Relaxed structures: BaGa2H2

In BaGa2H2, every Ga atom was replaced by Al or In. Each began in the structure of BaGa2H2, and the atoms and the lattice relaxed within its symmetry.

BaGa2H2 (P-3m1), relaxed in PBEsol+D3(BJ) (Quantum ESPRESSO):
{"group": "P-3m1", "cell": {"a": 4.442, "c": 4.65}, "sites": [["Ba", "1a", 0, 0, 0], ["Ga", "2d", "1/3", "2/3", 0.4703], ["H", "2d", "1/3", "2/3", 0.1082]]}

BaGa2H2 (P-3m1), relaxed in r2SCAN (our DFT code):
{"group": "P-3m1", "cell": {"a": 4.515, "c": 4.958}, "sites": [["Ba", "1a", 0, 0, 0], ["Ga", "2d", "1/3", "2/3", 0.4678], ["H", "2d", "1/3", "2/3", 0.1308]]}

BaGa2H2 (P-3m1), relaxed in mBEEF (VASP):
{"group": "P-3m1", "cell": {"a": 4.524, "c": 5.106}, "sites": [["Ba", "1a", 0, 0, 0], ["Ga", "2d", "1/3", "2/3", 0.4673], ["H", "2d", "1/3", "2/3", 0.1395]]}

BaGa2H2 (P-3m1), relaxed in HSE06 (our DFT code):
{"group": "P-3m1", "cell": {"a": 4.53, "c": 4.921}, "sites": [["Ba", "1a", 0, 0, 0], ["Ga", "2d", "1/3", "2/3", 0.4668], ["H", "2d", "1/3", "2/3", 0.1241]]}

BaGa2H2 (P-3m1), relaxed in HSEsol (our DFT code):
{"group": "P-3m1", "cell": {"a": 4.483, "c": 4.819}, "sites": [["Ba", "1a", 0, 0, 0], ["Ga", "2d", "1/3", "2/3", 0.4669], ["H", "2d", "1/3", "2/3", 0.119]]}

BaAl2H2 (P-3m1), relaxed in PBEsol+D3(BJ) (Quantum ESPRESSO):
{"group": "P-3m1", "cell": {"a": 4.575, "c": 4.638}, "sites": [["Al", "2d", "1/3", "2/3", 0.466], ["Ba", "1a", 0, 0, 0], ["H", "2d", "1/3", "2/3", 0.0957]]}

BaAl2H2 (P-3m1), relaxed in r2SCAN (our DFT code):
{"group": "P-3m1", "cell": {"a": 4.64, "c": 5.018}, "sites": [["Al", "2d", "1/3", "2/3", 0.4618], ["Ba", "1a", 0, 0, 0], ["H", "2d", "1/3", "2/3", 0.1243]]}

BaAl2H2 (P-3m1), relaxed in mBEEF (VASP):
{"group": "P-3m1", "cell": {"a": 4.644, "c": 5.071}, "sites": [["Al", "2d", "1/3", "2/3", 0.4608], ["Ba", "1a", 0, 0, 0], ["H", "2d", "1/3", "2/3", 0.1281]]}

BaAl2H2 (P-3m1), relaxed in HSE06 (our DFT code):
{"group": "P-3m1", "cell": {"a": 4.638, "c": 4.941}, "sites": [["Al", "2d", "1/3", "2/3", 0.4615], ["Ba", "1a", 0, 0, 0], ["H", "2d", "1/3", "2/3", 0.1173]]}

BaAl2H2 (P-3m1), relaxed in HSEsol (our DFT code):
{"group": "P-3m1", "cell": {"a": 4.611, "c": 4.834}, "sites": [["Al", "2d", "1/3", "2/3", 0.462], ["Ba", "1a", 0, 0, 0], ["H", "2d", "1/3", "2/3", 0.1096]]}

BaIn2H2 (P-3m1), relaxed in PBEsol+D3(BJ) (Quantum ESPRESSO):
{"group": "P-3m1", "cell": {"a": 4.819, "c": 4.725}, "sites": [["Ba", "1a", 0, 0, 0], ["H", "2d", "1/3", "2/3", 0.0648], ["In", "2d", "1/3", "2/3", 0.4654]]}

BaIn2H2 (P-3m1), relaxed in r2SCAN (our DFT code):
{"group": "P-3m1", "cell": {"a": 4.911, "c": 5.119}, "sites": [["Ba", "1a", 0, 0, 0], ["H", "2d", "1/3", "2/3", 0.0953], ["In", "2d", "1/3", "2/3", 0.4626]]}

BaIn2H2 (P-3m1), relaxed in mBEEF (VASP):
{"group": "P-3m1", "cell": {"a": 4.915, "c": 5.245}, "sites": [["Ba", "1a", 0, 0, 0], ["H", "2d", "1/3", "2/3", 0.1058], ["In", "2d", "1/3", "2/3", 0.4639]]}

BaIn2H2 (P-3m1), relaxed in HSE06 (our DFT code):
{"group": "P-3m1", "cell": {"a": 4.913, "c": 5.088}, "sites": [["Ba", "1a", 0, 0, 0], ["H", "2d", "1/3", "2/3", 0.0911], ["In", "2d", "1/3", "2/3", 0.4613]]}

BaIn2H2 (P-3m1), relaxed in HSEsol (our DFT code):
{"group": "P-3m1", "cell": {"a": 4.857, "c": 4.963}, "sites": [["Ba", "1a", 0, 0, 0], ["H", "2d", "1/3", "2/3", 0.0839], ["In", "2d", "1/3", "2/3", 0.4613]]}

BaAl2H2 (P-3m1), held on the lattice of BaGa2H2, relaxed in PBEsol (our DFT code) (doubtful):
{"group": "P-3m1", "cell": {"a": 4.483, "c": 4.779}, "sites": [["Al", "2d", "1/3", "2/3", 0.4651], ["Ba", "1a", 0, 0, 0], ["H", "2d", "1/3", "2/3", 0.1071]]}

BaAl2H2 (P-3m1), held on the lattice of BaGa2H2, relaxed in PBEsol+D3(BJ) (Quantum ESPRESSO):
{"group": "P-3m1", "cell": {"a": 4.442, "c": 4.649}, "sites": [["Al", "2d", "1/3", "2/3", 0.4661], ["Ba", "1a", 0, 0, 0], ["H", "2d", "1/3", "2/3", 0.099]]}

BaAl2H2 (P-3m1), held on the lattice of BaGa2H2, relaxed in r2SCAN (our DFT code):
{"group": "P-3m1", "cell": {"a": 4.515, "c": 4.956}, "sites": [["Al", "2d", "1/3", "2/3", 0.462], ["Ba", "1a", 0, 0, 0], ["H", "2d", "1/3", "2/3", 0.1223]]}

BaAl2H2 (P-3m1), held on the lattice of BaGa2H2, relaxed in mBEEF (VASP):
{"group": "P-3m1", "cell": {"a": 4.525, "c": 5.104}, "sites": [["Al", "2d", "1/3", "2/3", 0.4608], ["Ba", "1a", 0, 0, 0], ["H", "2d", "1/3", "2/3", 0.1311]]}

BaAl2H2 (P-3m1), held on the lattice of BaGa2H2, relaxed in HSE06 (our DFT code):
{"group": "P-3m1", "cell": {"a": 4.529, "c": 4.921}, "sites": [["Al", "2d", "1/3", "2/3", 0.4619], ["Ba", "1a", 0, 0, 0], ["H", "2d", "1/3", "2/3", 0.1175]]}

BaAl2H2 (P-3m1), held on the lattice of BaGa2H2, relaxed in HSEsol (our DFT code):
{"group": "P-3m1", "cell": {"a": 4.482, "c": 4.82}, "sites": [["Al", "2d", "1/3", "2/3", 0.4624], ["Ba", "1a", 0, 0, 0], ["H", "2d", "1/3", "2/3", 0.1106]]}
